Relaxed structures: IrO2

In IrO2, one O atom in 16 was replaced by N or F. All runs used one cell of 24 atoms, in which the atoms and the lattice relaxed.

N substituting for O in IrO2 (P42/mnm), 1 in 16, relaxed in PBEsol:
{"group": "Imm2", "cell": {"a": 6.332, "b": 12.604, "c": 6.324}, "sites": [["Ir", "2a", 0, 0, 0.0129], ["Ir", "2b", 0, 0.5, 0], ["Ir", "4d", 0, 0.1223, 0.4946], ["Ir", "4d", 0, 0.2505, 0.9991], ["Ir", "4d", 0, 0.3746, 0.4991], ["N", "2a", 0, 0, 0.3104], ["O", "2a", 0, 0, 0.692], ["O", "2b", 0, 0.5, 0.3078], ["O", "2b", 0, 0.5, 0.691], ["O", "4d", 0, 0.2492, 0.3072], ["O", "4d", 0, 0.251, 0.6911], ["O", "8e", 0.1908, 0.3753, 0.0004], ["O", "8e", 0.1913, 0.1257, 0.0006]]}

F substituting for O in IrO2 (P42/mnm), 1 in 16, relaxed in PBEsol:
{"group": "Imm2", "cell": {"a": 6.323, "b": 12.651, "c": 6.377}, "sites": [["F", "2a", 0, 0, 0.6968], ["Ir", "2a", 0, 0, 0.0179], ["Ir", "2b", 0, 0.5, 0.9983], ["Ir", "4d", 0, 0.1292, 0.4946], ["Ir", "4d", 0, 0.2495, 0.9977], ["Ir", "4d", 0, 0.376, 0.4993], ["O", "2a", 0, 0, 0.3155], ["O", "2b", 0, 0.5, 0.3065], ["O", "2b", 0, 0.5, 0.6905], ["O", "4d", 0, 0.2514, 0.6893], ["O", "4d", 0, 0.2515, 0.3061], ["O", "8e", 0.191, 0.3742, 0.9986], ["O", "8e", 0.1911, 0.1242, 0.0017]]}
